Relaxed structures from a DFT study of Si on Zr's site in HfZrO4 (Cmmm)

They can include metastable forms and reference structures, such as a clean host or a free molecule. Learned potentials proposed many of the starting structures, and made any amorphous part.

A periodic cell (Hf12O48SiZr11), relaxed in r2SCAN:
72
Lattice="6.855 -6.8707 0 -6.855 -6.8707 0 0 0 -9.7154" pbc="T T T"
Hf -3.423 -10.214 -9.696
Hf -6.782 -6.87 -9.69
Hf -0.069 -6.868 -9.691
O 2.066 -6.867 -9.708
O 4.794 -6.867 -9.707
Hf -3.425 -3.516 -9.698
O -4.671 -6.876 -9.484
O -2.183 -6.866 -9.493
O -0.013 -12.41 -8.097
Zr 0.003 -10.303 -8.096
O 3.432 -9.045 -8.096
O -3.418 -8.789 -8.092
O 0.017 -8.195 -8.097
Si -3.431 -6.875 -8.092
Zr 3.428 -6.864 -8.095
O 0.019 -5.539 -8.099
O -3.427 -4.938 -8.097
O 3.429 -4.689 -8.097
Zr 0.002 -3.432 -8.096
O -0.018 -1.325 -8.093
O -4.667 -6.869 -6.706
O -2.181 -6.866 -6.704
O -1.342 -10.287 -6.476
O 1.35 -10.32 -6.477
Hf -3.424 -10.22 -6.493
Hf -6.786 -6.866 -6.503
Hf -0.072 -6.866 -6.504
O 2.064 -6.867 -6.485
O 4.795 -6.865 -6.484
Hf -3.425 -3.52 -6.5
O -1.344 -3.454 -6.476
O 1.348 -3.411 -6.478
O 0.069 -12.421 -4.872
Zr 0.004 -10.302 -4.862
O 3.43 -8.999 -4.89
O -0.061 -8.182 -4.872
Zr -3.426 -6.866 -4.907
Zr 3.43 -6.869 -4.881
O -0.063 -5.552 -4.871
O 3.429 -4.733 -4.893
Zr 0.001 -3.43 -4.863
O 0.063 -1.311 -4.873
O -3.423 -8.959 -4.837
O -3.425 -4.775 -4.84
O -1.341 -10.343 -3.239
O 1.348 -10.263 -3.239
Hf 3.431 -10.265 -3.24
Hf -6.832 -6.866 -3.239
O -4.748 -6.868 -3.24
O -2.103 -6.868 -3.237
Hf -0.014 -6.867 -3.238
O 2.073 -6.865 -3.238
O 4.785 -6.863 -3.24
O 1.348 -3.47 -3.239
Hf 3.431 -3.466 -3.236
O -1.341 -3.393 -3.239
O 0.066 -12.423 -1.605
Zr 0.005 -10.304 -1.616
O -3.425 -8.958 -1.641
O 3.431 -8.998 -1.589
O -0.06 -8.183 -1.606
Zr -3.418 -6.865 -1.568
Zr 3.432 -6.868 -1.598
O -0.06 -5.551 -1.605
O -3.427 -4.775 -1.639
O 3.43 -4.733 -1.585
Zr 0.003 -3.432 -1.615
O 0.064 -1.311 -1.607
O -1.342 -10.28 -0.001
O 1.349 -10.321 0
O -1.343 -3.451 -0.002
O 1.349 -3.408 0.001

A periodic cell (Hf12O48SiZr11, charge +2), relaxed in r2SCAN:
72
Lattice="6.855 -6.8707 0 -6.855 -6.8707 0 0 0 -9.7154" pbc="T T T"
O 1.337 -10.289 -9.714
O -1.393 -10.247 -9.683
O 4.764 -6.884 -9.7
Hf 6.751 -6.919 -9.685
Hf -0.028 -6.846 -9.68
Hf -3.437 -3.447 -9.713
O -1.361 -3.434 -9.702
O -2.135 -6.697 -9.476
O -4.546 -7.176 -9.348
O -3.818 -8.317 -8.611
O 0.034 -12.418 -8.142
Zr -0.004 -10.294 -8.095
O 3.409 -9.022 -8.077
O 0.035 -8.186 -8.097
Zr 3.378 -6.892 -8.074
O 0.067 -5.531 -8.076
O -3.442 -4.903 -8.111
O 3.408 -4.646 -8.103
Zr 0.004 -3.435 -8.09
O -0.021 -1.326 -8.07
Si -3.279 -6.62 -8.03
O -2.156 -6.872 -6.741
O -4.618 -6.777 -6.697
O -1.394 -10.284 -6.491
O 1.336 -10.325 -6.471
Hf -0.023 -6.862 -6.493
Hf -6.756 -6.838 -6.511
O 4.805 -6.827 -6.495
Hf -3.44 -3.503 -6.468
O -1.357 -3.457 -6.477
O 1.373 -3.413 -6.473
O 2.099 -6.853 -6.45
Hf 3.41 -3.637 -6.311
O 0.083 -12.419 -4.859
Zr -0.012 -10.297 -4.853
O -3.434 -9.015 -4.886
O 3.428 -9.042 -4.867
O -0.044 -8.185 -4.881
Zr 3.516 -6.978 -4.855
Zr -3.501 -6.906 -4.929
O -0.026 -5.546 -4.871
O -3.431 -4.807 -4.85
Zr -0.015 -3.419 -4.859
O 0.109 -1.291 -4.879
O 3.426 -4.818 -4.781
O -2.067 -6.879 -3.303
Hf 0.041 -6.868 -3.257
Hf -3.444 -10.266 -3.201
O -1.361 -10.338 -3.231
O 1.327 -10.271 -3.223
Hf -6.779 -6.861 -3.221
O -4.685 -6.884 -3.205
O 2.106 -6.913 -3.244
O 4.818 -6.89 -3.216
Hf -3.45 -3.485 -3.231
O -1.367 -3.419 -3.245
O 1.338 -3.45 -3.232
O 0.09 -12.438 -1.553
Zr -0.022 -10.301 -1.601
O 3.433 -9.014 -1.607
O -3.411 -8.949 -1.636
O -0.11 -8.169 -1.596
Zr -3.196 -6.87 -1.638
Zr 3.413 -6.908 -1.629
O -0.07 -5.557 -1.625
O -3.468 -4.808 -1.591
O 3.419 -4.739 -1.601
Zr -0.03 -3.439 -1.621
O 0.051 -1.317 -1.6
Hf 3.387 -3.45 -0.064
O 2.079 -6.854 -0.005
O 1.33 -3.435 -0.015

A periodic cell (Hf12O48SiZr11, charge +4), relaxed in r2SCAN:
72
Lattice="6.855 -6.8707 0 -6.855 -6.8707 0 0 0 -9.7154" pbc="T T T"
O 1.339 -10.289 -9.712
O -1.396 -10.25 -9.683
O 4.761 -6.887 -9.702
Hf 6.741 -6.908 -9.693
Hf -0.007 -6.844 -9.683
O -1.364 -3.424 -9.698
O -2.143 -6.712 -9.438
O -4.553 -7.175 -9.344
O -3.808 -8.277 -8.645
O 0.033 -12.414 -8.141
Zr -0.014 -10.3 -8.093
O 3.411 -9.021 -8.076
O 0.02 -8.184 -8.099
Zr 3.384 -6.892 -8.072
O 0.056 -5.526 -8.078
O -3.429 -4.905 -8.103
O 3.415 -4.664 -8.105
Zr -0.001 -3.421 -8.091
O -0.019 -1.318 -8.075
Si -3.277 -6.605 -8.003
O -2.151 -6.865 -6.726
O -4.605 -6.784 -6.722
O -1.393 -10.285 -6.487
O 1.34 -10.314 -6.475
Hf -0.017 -6.86 -6.483
O 2.091 -6.861 -6.454
Hf -6.778 -6.834 -6.513
O 4.809 -6.833 -6.492
Hf -3.439 -3.482 -6.458
O -1.357 -3.448 -6.474
O 1.377 -3.408 -6.484
Hf 3.416 -3.647 -6.317
O 0.091 -12.416 -4.864
Zr -0.011 -10.291 -4.852
O -3.439 -9.018 -4.892
O 3.432 -9.043 -4.857
O -0.047 -8.18 -4.875
Zr 3.509 -6.975 -4.851
Zr -3.483 -6.913 -4.925
O -0.021 -5.54 -4.87
O -3.436 -4.814 -4.857
Zr -0.008 -3.418 -4.856
O 0.119 -1.289 -4.883
O 3.424 -4.824 -4.782
O -2.069 -6.888 -3.303
Hf 0.042 -6.862 -3.255
Hf -3.443 -10.272 -3.208
O -1.361 -10.338 -3.234
O 1.33 -10.275 -3.222
Hf -6.785 -6.854 -3.22
O -4.683 -6.884 -3.199
O 2.101 -6.913 -3.241
O 4.821 -6.897 -3.222
Hf -3.45 -3.498 -3.228
O 1.337 -3.45 -3.228
O -1.367 -3.422 -3.246
Zr -3.221 -6.885 -1.655
O 0.086 -12.431 -1.56
Zr -0.026 -10.299 -1.605
O -3.409 -8.961 -1.633
O 3.428 -9.02 -1.61
O -0.11 -8.166 -1.591
Zr 3.417 -6.92 -1.636
O -0.079 -5.552 -1.615
O -3.455 -4.818 -1.578
O 3.419 -4.757 -1.61
Zr -0.035 -3.426 -1.621
O 0.054 -1.313 -1.603
Hf 3.391 -3.484 -0.081
Hf 3.414 -10.313 0
O 2.076 -6.858 -0.003
O 1.335 -3.428 -0.009

A periodic cell (Hf12O48SiZr11, charge -2), relaxed in r2SCAN:
72
Lattice="6.855 -6.8707 0 -6.855 -6.8707 0 0 0 -9.7154" pbc="T T T"
O -1.35 -10.278 -9.714
Hf -3.433 -10.236 -9.702
Hf -3.433 -3.445 -9.68
O 1.34 -3.405 -9.712
O 0.022 -12.426 -8.104
Zr 0.01 -10.318 -8.104
O 3.423 -8.898 -8.106
O 0.017 -8.207 -8.112
Zr 3.425 -6.833 -8.121
O -0.032 -5.554 -8.106
O 3.421 -4.713 -8.102
O -3.433 -4.571 -8.086
Zr -0.023 -3.447 -8.103
O -0.027 -1.337 -8.11
O -3.435 -8.96 -8.01
Si -3.438 -7.169 -7.775
O -1.35 -10.318 -6.484
O 1.329 -10.275 -6.472
Hf 3.421 -10.294 -6.517
O -4.73 -7.024 -6.48
O -2.132 -7.023 -6.474
Hf -6.818 -6.894 -6.504
Hf -0.043 -6.893 -6.507
O 2.06 -6.845 -6.493
O 4.788 -6.845 -6.489
O -1.343 -3.398 -6.476
O 1.336 -3.442 -6.481
Hf 3.42 -3.452 -6.439
O 0.029 -12.42 -4.901
Zr -0.004 -10.307 -4.865
O 0.022 -8.202 -4.872
Zr 3.427 -6.883 -4.878
O -0.038 -5.548 -4.903
O -3.428 -4.75 -4.88
Zr -0.012 -3.437 -4.866
O -0.031 -1.331 -4.87
O -3.427 -9.009 -4.831
O 3.42 -8.958 -4.832
Zr -3.432 -6.868 -4.822
O 3.421 -4.765 -4.848
Hf 0.007 -13.73 -3.253
O 1.339 -10.336 -3.256
O -4.806 -6.873 -3.263
O -2.054 -6.874 -3.263
Hf -0.016 -6.86 -3.258
O 2.085 -6.824 -3.272
O 4.766 -6.824 -3.265
O -1.35 -3.465 -3.251
O 1.339 -3.435 -3.257
O -1.35 -10.306 -3.25
Hf 3.421 -10.299 -3.238
Hf 3.421 -3.443 -3.216
O -0.066 -12.398 -1.652
O 3.426 -8.952 -1.661
O 0.11 -8.208 -1.682
O 0.067 -5.528 -1.656
O -0.107 -1.338 -1.679
Zr -0.003 -10.299 -1.629
O -3.441 -9.001 -1.641
Zr 3.42 -6.864 -1.63
O -3.443 -4.723 -1.623
O 3.423 -4.733 -1.583
Zr -0.003 -3.429 -1.63
Zr -3.432 -6.848 -1.533
O -1.941 -6.961 -0.265
O -4.914 -6.966 -0.244
O 1.328 -10.293 -0.017
Hf -6.842 -6.881 -0.031
Hf -0.02 -6.881 -0.034
O 2.098 -6.843 -0.012
O 4.75 -6.842 -0.019
O -1.339 -3.421 -0.021

A periodic cell (Hf12O48SiZr11, charge -1, atomic moments summing to 0.7 μB), relaxed in r2SCAN:
72
Lattice="6.855 -6.8707 0 -6.855 -6.8707 0 0 0 -9.7154" pbc="T T T"
Hf -3.425 -10.224 -9.705
Hf -6.76 -6.867 -9.694
Hf -0.109 -6.867 -9.698
O 2.06 -6.866 -9.71
O 4.796 -6.865 -9.713
Hf -3.425 -3.52 -9.695
O -2.195 -6.874 -9.476
O -4.664 -6.874 -9.448
O -0.011 -12.406 -8.101
Zr 0.001 -10.302 -8.101
O 3.428 -9.031 -8.102
O -3.427 -8.819 -8.102
O 0.016 -8.198 -8.103
Si -3.427 -6.911 -8.103
Zr 3.431 -6.869 -8.099
O 0.013 -5.534 -8.103
O -3.427 -4.892 -8.102
O 3.428 -4.693 -8.103
Zr -0.002 -3.43 -8.102
O -0.015 -1.327 -8.102
O -2.19 -6.874 -6.754
O -4.658 -6.874 -6.728
O -1.348 -10.284 -6.486
O 1.345 -10.319 -6.48
Hf -3.429 -10.226 -6.499
Hf -6.745 -6.867 -6.505
Hf -0.091 -6.867 -6.511
O 2.058 -6.865 -6.49
O 4.799 -6.865 -6.493
Hf -3.429 -3.519 -6.508
O -1.346 -3.446 -6.485
O 1.346 -3.409 -6.481
O 0.043 -12.417 -4.883
Zr -0.006 -10.303 -4.869
O -3.407 -8.973 -4.85
O 3.427 -8.994 -4.886
O -0.052 -8.188 -4.881
Zr -3.377 -6.866 -4.897
Zr 3.436 -6.871 -4.89
O -0.054 -5.543 -4.883
O -3.407 -4.762 -4.852
O 3.426 -4.736 -4.891
Zr -0.007 -3.429 -4.868
O 0.04 -1.314 -4.88
O -4.796 -6.867 -3.29
O -1.344 -10.334 -3.24
O 1.345 -10.271 -3.25
Hf 3.428 -10.275 -3.245
Hf -6.828 -6.865 -3.242
O -2.057 -6.867 -3.199
Hf -0.027 -6.864 -3.247
O 2.079 -6.863 -3.246
O 4.777 -6.863 -3.244
O 1.345 -3.463 -3.25
Hf 3.428 -3.457 -3.244
O -1.344 -3.401 -3.239
O 0.056 -12.414 -1.605
Zr 0.006 -10.3 -1.621
O -3.447 -8.972 -1.639
O 3.428 -8.994 -1.603
O -0.038 -8.185 -1.608
Zr -3.476 -6.866 -1.593
Zr 3.421 -6.87 -1.601
O -0.04 -5.547 -1.606
O -3.447 -4.761 -1.637
O 3.428 -4.736 -1.598
Zr 0.006 -3.431 -1.621
O 0.053 -1.317 -1.607
O -1.345 -10.28 -0.008
O 1.347 -10.316 -0.004
O -1.344 -3.449 -0.01
O 1.348 -3.413 -0.002

A periodic cell (Hf12O48SiZr11, charge +1, atomic moments summing to 0.9 μB), relaxed in r2SCAN:
72
Lattice="6.855 -6.8707 0 -6.855 -6.8707 0 0 0 -9.7154" pbc="T T T"
O -1.348 -10.277 -9.712
O 1.355 -10.327 -9.711
Hf -6.799 -6.866 -9.687
Hf -0.046 -6.866 -9.69
O 2.068 -6.867 -9.708
O 4.793 -6.867 -9.707
O -1.348 -3.457 -9.71
O 1.354 -3.407 -9.712
O -4.659 -6.867 -9.463
O -2.188 -6.868 -9.473
O -0.014 -12.408 -8.096
Zr 0.003 -10.302 -8.097
O 3.429 -9.05 -8.096
O -3.425 -8.756 -8.096
O 0.019 -8.195 -8.097
Si -3.426 -6.87 -8.096
Zr 3.429 -6.866 -8.097
O 0.019 -5.538 -8.097
O -3.425 -4.981 -8.095
O 3.43 -4.683 -8.096
Zr 0.004 -3.431 -8.095
O -0.014 -1.325 -8.096
O -4.662 -6.868 -6.719
O -2.19 -6.868 -6.727
O -1.349 -10.278 -6.482
O 1.354 -10.326 -6.482
Hf -3.425 -10.246 -6.476
Hf -6.808 -6.866 -6.504
Hf -0.05 -6.866 -6.505
O 2.066 -6.867 -6.485
O 4.791 -6.867 -6.483
Hf -3.425 -3.489 -6.477
O -1.35 -3.456 -6.482
O 1.354 -3.407 -6.482
O 0.071 -12.424 -4.875
Zr 0.003 -10.302 -4.862
O 3.429 -9.002 -4.886
O -0.066 -8.181 -4.877
Zr -3.436 -6.867 -4.897
Zr 3.426 -6.867 -4.874
O -0.066 -5.552 -4.876
O 3.428 -4.733 -4.886
Zr 0.003 -3.432 -4.864
O 0.07 -1.31 -4.875
O -3.424 -8.954 -4.848
O -3.424 -4.78 -4.847
O -1.342 -10.339 -3.239
O 1.347 -10.265 -3.239
Hf 3.431 -10.281 -3.24
Hf -6.834 -6.866 -3.237
O -4.744 -6.867 -3.238
O -2.106 -6.867 -3.238
Hf -0.016 -6.867 -3.24
O 2.074 -6.867 -3.237
O 4.785 -6.867 -3.24
O 1.346 -3.467 -3.239
Hf 3.43 -3.453 -3.241
O -1.341 -3.395 -3.239
O 0.071 -12.423 -1.601
Zr 0.003 -10.303 -1.616
O -3.426 -8.954 -1.631
O 3.431 -9.001 -1.591
O -0.065 -8.181 -1.602
Zr -3.415 -6.867 -1.58
Zr 3.434 -6.865 -1.601
O -0.066 -5.552 -1.602
O -3.425 -4.779 -1.63
O 3.431 -4.732 -1.594
Zr 0.003 -3.43 -1.615
O 0.071 -1.31 -1.6
Hf -3.424 -10.246 -0.002
Hf -3.424 -3.487 -0.003

A periodic cell (Hf12O48SiZr11, charge +3, atomic moments summing to 0.9 μB), relaxed in r2SCAN:
72
Lattice="6.855 -6.8707 0 -6.855 -6.8707 0 0 0 -9.7154" pbc="T T T"
O -1.355 -10.291 -9.712
O 1.36 -10.322 -9.712
O -1.356 -3.451 -9.71
O 1.359 -3.42 -9.713
O -4.196 -6.867 -9.439
O -2.652 -6.866 -9.439
O -0.036 -8.179 -8.151
O -0.036 -5.561 -8.15
O 0.04 -1.308 -8.15
O 0.04 -12.431 -8.15
Zr 0 -10.305 -8.1
O 3.43 -9.036 -8.102
Zr 3.43 -6.872 -8.053
O 3.43 -4.705 -8.102
Zr 0.003 -3.434 -8.101
O -3.425 -8.748 -7.97
O -3.425 -4.99 -7.971
Si -3.425 -6.884 -7.806
O -4.686 -6.87 -6.66
O -2.166 -6.87 -6.659
Hf -3.426 -10.284 -6.455
O -1.347 -10.309 -6.486
O 1.352 -10.301 -6.489
Hf -6.83 -6.87 -6.519
Hf -0.024 -6.87 -6.519
O 2.067 -6.871 -6.5
O 4.792 -6.871 -6.499
Hf -3.426 -3.455 -6.452
O -1.348 -3.431 -6.487
O 1.351 -3.439 -6.488
O 0.061 -12.432 -4.894
Zr 0.003 -10.305 -4.862
O 3.428 -8.982 -4.857
O -0.053 -8.179 -4.894
Zr -3.431 -6.87 -4.921
Zr 3.428 -6.87 -4.881
O -0.054 -5.561 -4.894
O 3.428 -4.758 -4.859
Zr 0.004 -3.435 -4.862
O 0.06 -1.308 -4.894
O -3.427 -8.96 -4.838
O -3.427 -4.78 -4.838
O -4.756 -6.871 -3.298
O -2.092 -6.87 -3.307
Hf 0.01 -6.87 -3.271
Hf 6.851 -6.87 -3.27
O -1.343 -10.345 -3.236
O 1.346 -10.266 -3.235
Hf 3.429 -10.282 -3.234
O 2.077 -6.87 -3.246
O 4.783 -6.87 -3.248
O 1.346 -3.474 -3.235
Hf 3.429 -3.458 -3.237
O -1.343 -3.396 -3.236
Zr -3.419 -6.872 -1.821
Zr 3.432 -6.873 -1.675
O 0.085 -12.44 -1.604
Zr 0 -10.306 -1.621
O 3.431 -8.997 -1.571
O -3.424 -8.941 -1.626
O -0.083 -8.17 -1.603
O -0.084 -5.569 -1.603
O -3.424 -4.8 -1.626
O 3.431 -4.744 -1.572
Zr 0 -3.433 -1.621
O 0.084 -1.3 -1.603
Hf -3.426 -10.259 -0.003
Hf 0.188 -6.869 -0.014
O 2.117 -6.869 -0.01
O 4.745 -6.869 -0.008
Hf 6.674 -6.87 -0.013
Hf -3.425 -3.489 0.001

A periodic cell (Hf12O48SiZr11, charge +3, atomic moments summing to 0.9 μB), relaxed in r2SCAN:
72
Lattice="6.855 -6.8707 0 -6.855 -6.8707 0 0 0 -9.7154" pbc="T T T"
O -1.393 -10.254 -9.687
Hf 0.026 -6.854 -9.689
O 4.758 -6.887 -9.704
Hf 6.739 -6.912 -9.696
O -1.361 -3.431 -9.702
O -4.553 -7.147 -9.364
O -2.157 -6.727 -9.413
O -3.803 -8.226 -8.643
O 0.029 -12.421 -8.143
Zr -0.008 -10.306 -8.097
O 3.414 -9.029 -8.077
O 0.019 -8.185 -8.106
Zr 3.39 -6.902 -8.068
O 0.053 -5.537 -8.088
O -3.426 -4.915 -8.109
O 3.414 -4.66 -8.11
Zr 0 -3.428 -8.095
O -0.014 -1.321 -8.081
Si -3.287 -6.591 -7.976
O -2.165 -6.877 -6.734
O -4.609 -6.777 -6.724
O -1.39 -10.28 -6.492
O 1.34 -10.321 -6.479
Hf -0.019 -6.864 -6.489
O 2.089 -6.861 -6.462
Hf -6.787 -6.841 -6.511
O 4.805 -6.837 -6.49
Hf -3.435 -3.484 -6.455
O -1.353 -3.461 -6.479
O 1.379 -3.406 -6.49
Hf 3.418 -3.649 -6.325
O 0.093 -12.421 -4.867
Zr -0.003 -10.297 -4.854
O -3.438 -9.02 -4.895
O 3.428 -9.049 -4.858
O -0.051 -8.182 -4.878
Zr 3.495 -6.981 -4.861
Zr -3.491 -6.914 -4.929
O -0.029 -5.551 -4.872
O -3.434 -4.818 -4.859
Zr -0.006 -3.424 -4.861
O 0.118 -1.296 -4.886
O 3.422 -4.823 -4.79
O -2.077 -6.89 -3.304
Hf 0.031 -6.867 -3.254
Hf -3.439 -10.275 -3.216
O -1.358 -10.344 -3.238
O 1.335 -10.277 -3.222
Hf -6.793 -6.862 -3.229
O -4.691 -6.893 -3.21
O 2.098 -6.918 -3.241
O 4.813 -6.904 -3.231
Hf -3.443 -3.507 -3.232
O 1.341 -3.459 -3.229
O -1.362 -3.425 -3.25
Zr -3.243 -6.891 -1.684
O 0.098 -12.44 -1.562
Zr -0.021 -10.305 -1.609
O -3.406 -8.967 -1.63
O 3.435 -9.03 -1.615
O -0.121 -8.17 -1.589
Zr 3.423 -6.933 -1.642
O -0.094 -5.56 -1.609
O -3.448 -4.83 -1.574
O 3.425 -4.769 -1.624
Zr -0.032 -3.431 -1.622
O 0.057 -1.316 -1.603
Hf 3.397 -3.512 -0.096
O 1.34 -10.289 0
Hf 3.418 -10.309 -0.006
O 2.089 -6.863 -0.007
O 1.343 -3.429 -0.012

A periodic cell (Hf12O48SiZr11, charge -1, atomic moments summing to 0.7 μB), relaxed in r2SCAN:
72
Lattice="6.855 -6.8707 0 -6.855 -6.8707 0 0 0 -9.7154" pbc="T T T"
Hf -3.414 -10.23 -9.691
Hf -6.751 -6.873 -9.701
Hf -0.1 -6.872 -9.707
O -2.189 -6.844 -9.472
O -4.646 -6.846 -9.445
O -0.007 -12.414 -8.108
Zr 0.006 -10.309 -8.109
O 3.44 -9.047 -8.109
O -3.416 -8.928 -8.108
O 0.014 -8.206 -8.11
Zr 3.435 -6.872 -8.107
Si -3.419 -6.711 -8.105
O 0.031 -5.544 -8.109
O -3.416 -4.903 -8.108
O 3.439 -4.743 -8.109
Zr 0.02 -3.439 -8.108
O 0.008 -1.335 -8.107
O -2.183 -6.844 -6.766
O -4.644 -6.842 -6.743
O -1.332 -10.31 -6.488
O 1.357 -10.327 -6.489
Hf -3.416 -10.233 -6.525
Hf -6.739 -6.872 -6.51
Hf -0.082 -6.873 -6.516
O 2.068 -6.883 -6.495
O 4.811 -6.882 -6.497
Hf -3.418 -3.488 -6.49
O -1.337 -3.454 -6.495
O 1.355 -3.437 -6.482
O 0.051 -12.426 -4.885
Zr 0.004 -10.313 -4.873
O -3.398 -8.982 -4.868
O 3.439 -9.006 -4.892
O -0.051 -8.198 -4.892
Zr -3.369 -6.88 -4.905
Zr 3.447 -6.864 -4.893
O -0.041 -5.554 -4.885
O -3.397 -4.768 -4.86
O 3.438 -4.757 -4.878
Zr 0.007 -3.441 -4.875
O 0.062 -1.326 -4.892
O 1.358 -10.279 -3.255
O -4.782 -6.874 -3.295
Hf -0.018 -6.881 -3.253
O 2.087 -6.888 -3.253
O 4.791 -6.888 -3.25
O 1.356 -3.465 -3.256
Hf 3.441 -3.46 -3.25
O -1.331 -10.336 -3.246
Hf -6.814 -6.88 -3.249
O -2.05 -6.873 -3.21
Hf -3.415 -3.426 -3.25
O -1.333 -3.408 -3.246
O 0.064 -12.426 -1.617
Zr 0.017 -10.312 -1.627
O -3.434 -8.982 -1.634
O 3.441 -9.004 -1.609
O -0.038 -8.196 -1.61
Zr -3.463 -6.879 -1.594
Zr 3.432 -6.861 -1.61
O -0.028 -5.558 -1.618
O -3.435 -4.769 -1.642
O 3.439 -4.756 -1.625
Zr 0.019 -3.444 -1.627
O 0.074 -1.328 -1.61
O -1.33 -10.306 -0.019
O 1.36 -10.324 -0.008
O 2.07 -6.883 -0.004
O 4.81 -6.883 -0.007
Hf -3.413 -3.488 -0.012
O -1.334 -3.457 -0.011
O 1.356 -3.438 -0.014

A periodic cell (Hf12O48SiZr11, charge -2), relaxed in r2SCAN:
72
Lattice="6.855 -6.8707 0 -6.855 -6.8707 0 0 0 -9.7154" pbc="T T T"
O -1.342 -10.334 -9.713
O 1.341 -10.291 -9.709
O 2.051 -6.892 -9.704
O 4.783 -6.892 -9.701
Hf -6.821 -6.843 -9.69
Hf -0.047 -6.845 -9.691
O -2.139 -6.72 -9.687
O 1.339 -3.461 -9.714
O -1.343 -3.413 -9.707
Hf 3.426 -3.433 -9.669
Si -3.419 -6.567 -8.398
O -3.419 -4.791 -8.182
O -0.03 -12.405 -8.081
Zr -0.014 -10.293 -8.086
O -3.424 -9.142 -8.091
O 3.419 -9.021 -8.088
O -0.032 -8.188 -8.086
Zr 3.416 -6.903 -8.068
O 0.019 -5.532 -8.085
O 3.419 -4.84 -8.093
Zr 0.014 -3.422 -8.086
O 0.032 -1.315 -8.09
Hf -3.429 -10.303 -6.51
O -1.338 -10.318 -6.46
O 1.346 -10.339 -6.476
O 2.091 -6.892 -6.456
O 4.742 -6.89 -6.46
Hf -3.428 -3.494 -6.486
O -1.348 -3.457 -6.482
O 1.336 -3.442 -6.456
Hf -0.002 -13.732 -6.448
Hf -0.017 -6.855 -6.449
O -1.957 -6.774 -6.256
O -4.932 -6.774 -6.192
O -3.42 -9.014 -4.858
O 3.421 -9.009 -4.9
Zr -3.419 -6.896 -4.937
Zr -0.006 -3.438 -4.85
O -0.128 -12.401 -4.794
Zr -0.006 -10.312 -4.85
O 0.051 -8.211 -4.831
Zr 3.419 -6.875 -4.844
O 0.095 -5.53 -4.8
O 3.423 -4.785 -4.806
O -3.415 -4.739 -4.834
O -0.077 -1.343 -4.827
Hf 3.427 -10.303 -3.258
Hf -3.43 -10.301 -3.233
O -1.348 -10.262 -3.222
O 1.341 -10.311 -3.226
O -4.807 -6.864 -3.22
O -2.063 -6.86 -3.211
Hf -0.021 -6.879 -3.225
O 2.075 -6.918 -3.21
O 4.759 -6.923 -3.207
O -1.345 -3.43 -3.221
O 1.343 -3.391 -3.226
Hf 0.003 -0.011 -3.224
Zr -3.445 -6.869 -1.652
O -0.047 -12.405 -1.615
Zr -0.007 -10.304 -1.608
O -3.43 -8.982 -1.589
O 3.422 -8.973 -1.625
O -0.042 -8.191 -1.576
Zr 3.422 -6.85 -1.601
O 0.023 -5.536 -1.612
O 3.426 -4.775 -1.641
O -3.425 -4.729 -1.642
Zr 0.002 -3.429 -1.607
O 0.025 -1.321 -1.575
Hf 3.428 -10.276 -0.04
O -4.741 -6.703 -0.002

A periodic cell (Hf12O48SiZr11, charge -2), relaxed in r2SCAN:
72
Lattice="6.855 -6.8707 0 -6.855 -6.8707 0 0 0 -9.7154" pbc="T T T"
Hf -3.401 -10.294 -9.675
O 1.373 -10.332 -9.714
Hf -0.038 -6.851 -9.707
O -1.314 -3.415 -9.714
O -2.112 -6.733 -9.585
O -0.006 -12.41 -8.096
Zr 0.014 -10.307 -8.097
O -3.351 -9.14 -8.096
O 3.422 -9.024 -8.095
O -0.007 -8.192 -8.096
Zr 3.424 -6.9 -8.096
Si -3.208 -6.576 -8.09
O 0.041 -5.522 -8.095
O -3.283 -4.78 -8.094
O 3.424 -4.831 -8.096
Zr 0.04 -3.405 -8.096
O 0.026 -1.31 -8.096
O -2.119 -6.74 -6.609
Hf -3.402 -10.293 -6.517
O -1.311 -10.34 -6.474
O 1.371 -10.334 -6.476
Hf -6.811 -6.856 -6.471
Hf -0.036 -6.852 -6.487
O 2.056 -6.891 -6.473
O 4.753 -6.89 -6.474
Hf -3.397 -3.458 -6.464
O -1.316 -3.415 -6.48
O 1.36 -3.435 -6.463
O -4.861 -6.781 -6.226
Zr 0.008 -10.315 -4.858
O -3.373 -8.998 -4.868
O 3.438 -8.989 -4.868
O -0.043 -8.192 -4.882
Zr -3.427 -6.881 -4.896
Zr 3.428 -6.861 -4.86
O 0.002 -5.539 -4.857
Zr 0.015 -3.424 -4.857
O -0.083 -12.399 -4.828
O 3.436 -4.777 -4.828
O -3.369 -4.74 -4.838
O -0.047 -1.332 -4.848
Hf -3.401 -10.305 -3.238
O -1.322 -10.279 -3.236
O 1.366 -10.296 -3.24
Hf -6.839 -6.873 -3.238
O -4.783 -6.863 -3.236
O -2.047 -6.862 -3.233
Hf -0.035 -6.874 -3.239
O 2.063 -6.905 -3.239
O 4.759 -6.905 -3.238
Hf -3.399 -3.427 -3.237
O -1.323 -3.434 -3.236
O 1.367 -3.412 -3.24
O -0.081 -12.398 -1.65
Zr 0.014 -10.316 -1.618
O -3.38 -8.999 -1.607
O 3.439 -8.99 -1.607
O -0.036 -8.192 -1.594
Zr -3.43 -6.88 -1.573
Zr 3.423 -6.861 -1.616
O 0.011 -5.539 -1.621
O 3.436 -4.777 -1.65
O -3.377 -4.739 -1.637
Zr 0.023 -3.421 -1.62
O -0.041 -1.331 -1.63
O -4.862 -6.782 -0.241
O -1.31 -10.339 -0.005
Hf -6.814 -6.856 -0.004
O 2.058 -6.891 -0.002
O 4.753 -6.892 -0.004
Hf -3.394 -3.458 -0.011
O 1.362 -3.436 -0.012
